Relaxed structures: La3Pt3Bi4

Biaxial strain was applied to La3Pt3Bi4 in the (001) plane. Positive strain is tensile. Indices refer to the conventional cell of the ordered crystal (I-43d). The atoms and the rest of the lattice relaxed, so that the only stress is the imposed one.

La3Pt3Bi4 (I-43d), relaxed in r2SCAN (VASP):
{"group": "I-43d", "cell": {"a": 10.229}, "sites": [["Bi", "16c", 0.0837, 0.0837, 0.0837], ["La", "12a", 0, 0.25, 0.375], ["Pt", "12b", 0, 0.25, 0.875]]}

La3Pt3Bi4 (I-43d), -1% biaxial strain in the (001) plane, relaxed in r2SCAN (VASP):
{"group": "I-42d", "cell": {"a": 10.127, "c": 10.354}, "sites": [["Bi", "16e", 0.0852, 0.1653, 0.2925], ["La", "4a", 0, 0, 0], ["La", "8d", 0.1268, 0.25, 0.625], ["Pt", "4b", 0, 0, 0.5], ["Pt", "8d", 0.1207, 0.75, 0.125]]}

La3Pt3Bi4 (I-43d), -1% biaxial strain in the (001) plane, relaxed in PBEsol (VASP):
{"group": "I-42d", "cell": {"a": 10.004, "c": 10.225}, "sites": [["Bi", "16e", 0.0869, 0.1633, 0.2905], ["La", "4a", 0, 0, 0], ["La", "8d", 0.1268, 0.25, 0.625], ["Pt", "4b", 0, 0, 0.5], ["Pt", "8d", 0.1214, 0.75, 0.125]]}

La3Pt3Bi4 (I-43d), +1% biaxial strain in the (001) plane, relaxed in r2SCAN (VASP):
{"group": "I-42d", "cell": {"a": 10.331, "c": 10.114}, "sites": [["Bi", "16e", 0.0823, 0.1673, 0.2902], ["La", "4a", 0, 0, 0], ["La", "8d", 0.1233, 0.25, 0.625], ["Pt", "4b", 0, 0, 0.5], ["Pt", "8d", 0.129, 0.75, 0.125]]}

La3Pt3Bi4 (I-43d), +1% biaxial strain in the (001) plane, relaxed in PBEsol (VASP):
{"group": "I-42d", "cell": {"a": 10.206, "c": 9.994}, "sites": [["Bi", "16e", 0.0844, 0.1655, 0.2884], ["La", "4a", 0, 0, 0], ["La", "8d", 0.1233, 0.25, 0.625], ["Pt", "4b", 0, 0, 0.5], ["Pt", "8d", 0.1282, 0.75, 0.125]]}

La3Pt3Bi4 (I-43d), +2% biaxial strain in the (001) plane, relaxed in r2SCAN (VASP):
{"group": "I-42d", "cell": {"a": 10.434, "c": 10.014}, "sites": [["Bi", "16e", 0.0811, 0.1682, 0.2895], ["La", "4a", 0, 0, 0], ["La", "8d", 0.1219, 0.25, 0.625], ["Pt", "4b", 0, 0, 0.5], ["Pt", "8d", 0.132, 0.75, 0.125]]}

La3Pt3Bi4 (I-43d), +2% biaxial strain in the (001) plane, relaxed in PBEsol (VASP):
{"group": "I-42d", "cell": {"a": 10.307, "c": 9.896}, "sites": [["Bi", "16e", 0.0834, 0.1665, 0.2878], ["La", "4a", 0, 0, 0], ["La", "8d", 0.1219, 0.25, 0.625], ["Pt", "4b", 0, 0, 0.5], ["Pt", "8d", 0.1309, 0.75, 0.125]]}

La3Pt3Bi4 (I-43d), +2% biaxial strain in the (001) plane, other dimensions held, relaxed in r2SCAN (VASP):
{"group": "I-42d", "cell": {"a": 10.434, "c": 10.229}, "sites": [["Bi", "16e", 0.0807, 0.1687, 0.2918], ["La", "4a", 0, 0, 0], ["La", "8d", 0.1237, 0.25, 0.625], ["Pt", "4b", 0, 0, 0.5], ["Pt", "8d", 0.1293, 0.75, 0.125]]}

La3Pt3Bi4 (I-43d), +2% biaxial strain in the (001) plane, other dimensions held, relaxed in PBEsol (VASP):
{"group": "I-42d", "cell": {"a": 10.307, "c": 10.105}, "sites": [["Bi", "16e", 0.0828, 0.1669, 0.2901], ["La", "4a", 0, 0, 0], ["La", "8d", 0.1237, 0.25, 0.625], ["Pt", "4b", 0, 0, 0.5], ["Pt", "8d", 0.1283, 0.75, 0.125]]}
